Mg2CuPAs (P3m1)

This crystal was built from Mg2ZnPAs (P3m1; itself made from Mg2ZnAs2 by substitution) by replacing Zn by Cu.

PBE: plane-wave DFT (VASP), gave the structure
PET-OMAD-S: machine-learned potential, relaxed for itself

Computing times, on virtual CPUs of a shared server
Method | k-points | One run
PBE (VASP) | 11×11×6 | 87 s on 1 CPU
PET-OMAD-S | n/a | under 1 s on 1 CPU
One run is the wall time to compute the 5-atom cell from scratch, at fixed geometry with those k-points, plus any analysis of its bands, orbitals and charges, which differs between methods.

The density of states is a broadened average over interpolated bands, and can be 20% or more from the value at the Fermi level itself. The formation energy's elemental references include orthorhombic P.

Property | Method and value
Formation energy (eV/atom) | PBE gives −0.383, PET-OMAD-S gives −0.362
Volume per atom (Å³) | PBE gives 18.66, PET-OMAD-S gives 18.09
Bulk modulus (GPa) | PET-OMAD-S gives 66
Density of states at E_F (states/eV per atom) | PBE gives 0.34
Highest phonon at Γ (cm⁻¹) | PBE gives 351, PET-OMAD-S gives 368

It has no band gap in PBE, and the states at the Fermi level are mainly As p and Cu d.

At 0 K, PBE finds no imaginary vibration at the zone centre.

The crystal is trigonal (P3m1). Its primitive cell in fractional coordinates:
a, b, c = 4.003, 4.003, 6.723 Å; α, β, γ = 90°, 90°, 120°
Mg 0 0 0.9819
Mg 0.6667 0.3333 0.6273
P 0.3333 0.6667 0.7653
Cu 0.3333 0.6667 0.3883
As 0.6667 0.3333 0.2371